Sn5Si8C (R3m)

The starting structure is that of Si (Fd-3m), with 5/14 of the Si replaced by Sn and 1/14 of the Si replaced by C in one ordered arrangement.

VASP relaxed the cell in r2SCAN, with PBE PAW potentials (C, Si, Sn_d), a 520 eV cutoff, Gaussian smearing of 0.1 eV. A copy was also relaxed with PBEsol (VASP) and the machine-learned potential SevenNet-0.

Computing times, on virtual CPUs of a shared Intel Xeon server
Method | k-points | One run
r2SCAN (VASP) | 8×8×8 | 3.7 min on 16 CPUs
PBEsol (VASP) | 8×8×8 | 3.6 min on 6 CPUs
r2SCAN+rVV10 (VASP) | 8×8×8 | 33 min on 8 CPUs
SevenNet-0 | n/a | under 1 s on 1 CPU
One run is the wall time to compute the 14-atom cell from scratch, at fixed geometry with those k-points, plus any analysis of its bands, orbitals and charges, which differs between methods.

A machine-learned potential finds that this structure, once disturbed, distorts and gains at least 104 meV per atom. The formation energy's elemental references include diamond-cubic C. The density of states is a broadened average over interpolated bands, and can be 20% or more from the value at the Fermi level itself.

Property | r2SCAN | PBEsol | SevenNet-0
Formation energy (eV/atom) | 0.411 | 0.388 | 0.339
Volume per atom (Å³) | 23.62 | 23.32 | 23.25
Bulk modulus (GPa) | n/a | n/a | 57
Density of states within 0.4 eV of E_F (states/eV per atom) | 0.14 | 0.20 | n/a

It has no band gap in r2SCAN. The tight-binding model GFN1-xTB has no result, as its cell changes shape by over a third as it relaxes.

At 0 K, SevenNet-0 finds it unstable, with imaginary vibration in a supercell of 56 atoms (down to 254i cm⁻¹). In r2SCAN it is unstable against its elements.

The crystal is trigonal, R3m (No. 160, hexagonal axes), with a = 4.038 Å, c = 70.259 Å. Its sites are C 3a (0, 0, 0.7914); Si 3a (0, 0, 0.0375), 3a (0, 0, 0.4647), 3a (0, 0, 0.4979), 3a (0, 0, 0.8922), 3a (0, 0, 0.2154), 3a (0, 0, 0.6028), 3a (0, 0, 0.9258), 3a (0, 0, 0.6362); Sn 3a (0, 0, 0.3569), 3a (0, 0, 0.7604), 3a (0, 0, 0.0738), 3a (0, 0, 0.1783), 3a (0, 0, 0.3167).